Relaxed structures: MoP

Hydrostatic pressure was applied to MoP. The atoms and the lattice relaxed at each pressure.

MoP (P-6m2), relaxed in r2SCAN+rVV10 (VASP):
{"group": "P-6m2", "cell": {"a": 3.228, "c": 3.18}, "sites": [["Mo", "1e", "2/3", "1/3", 0], ["P", "1b", 0, 0, 0.5]]}

MoP (P-6m2), at 1.5 GPa, relaxed in PBEsol (GPAW):
{"group": "P-6m2", "cell": {"a": 3.201, "c": 3.171}, "sites": [["Mo", "1e", "2/3", "1/3", 0], ["P", "1b", 0, 0, 0.5]]}

MoP (P-6m2), at 1.5 GPa, relaxed in PBE (CP2K):
{"group": "P-6m2", "cell": {"a": 3.238, "c": 3.197}, "sites": [["Mo", "1e", "2/3", "1/3", 0], ["P", "1b", 0, 0, 0.5]]}

MoP (P-6m2), at 3 GPa, relaxed in PBEsol (GPAW):
{"group": "P-6m2", "cell": {"a": 3.193, "c": 3.167}, "sites": [["Mo", "1e", "2/3", "1/3", 0], ["P", "1b", 0, 0, 0.5]]}

MoP (P-6m2), at 3 GPa, relaxed in PBE (CP2K):
{"group": "P-6m2", "cell": {"a": 3.229, "c": 3.193}, "sites": [["Mo", "1e", "2/3", "1/3", 0], ["P", "1b", 0, 0, 0.5]]}

MoP (P-6m2), at 4.5 GPa, relaxed in PBEsol (GPAW):
{"group": "P-6m2", "cell": {"a": 3.185, "c": 3.164}, "sites": [["Mo", "1e", "2/3", "1/3", 0], ["P", "1b", 0, 0, 0.5]]}

MoP (P-6m2), at 4.5 GPa, relaxed in PBE (VASP):
{"group": "P-6m2", "cell": {"a": 3.214, "c": 3.18}, "sites": [["Mo", "1e", "2/3", "1/3", 0], ["P", "1b", 0, 0, 0.5]]}

MoP (P-6m2), at 4.5 GPa, relaxed in r2SCAN+rVV10 (VASP):
{"group": "P-6m2", "cell": {"a": 3.204, "c": 3.168}, "sites": [["Mo", "1e", "2/3", "1/3", 0], ["P", "1b", 0, 0, 0.5]]}
